Relaxed structures: TaRuO4

In TaRuO4, every Ru atom was replaced by Mo or Ir. Each began in the structure of TaRuO4, and the atoms and the lattice relaxed within its symmetry.

TaMoO4 (P21/c), spin-polarized, unstable to distortion according to a learned potential, relaxed in PBEsol (Quantum ESPRESSO):
{"group": "P2_1/c", "cell": {"a": 5.045, "b": 5.013, "c": 5.016, "beta": 91.67}, "sites": [["Mo", "2a", 0, 0, 0], ["O", "4e", 0.1652, 0.6571, 0.8524], ["O", "4e", 0.349, 0.156, 0.8371], ["Ta", "2d", 0.5, 0, 0.5]]}

TaIrO4 (P21/c), unstable to distortion according to a learned potential, relaxed in PBEsol (Quantum ESPRESSO):
{"group": "P2_1/c", "cell": {"a": 4.984, "b": 4.935, "c": 4.954, "beta": 90.04}, "sites": [["Ir", "2a", 0, 0, 0], ["O", "4e", 0.1653, 0.66, 0.8419], ["O", "4e", 0.3468, 0.1516, 0.8475], ["Ta", "2d", 0.5, 0, 0.5]]}
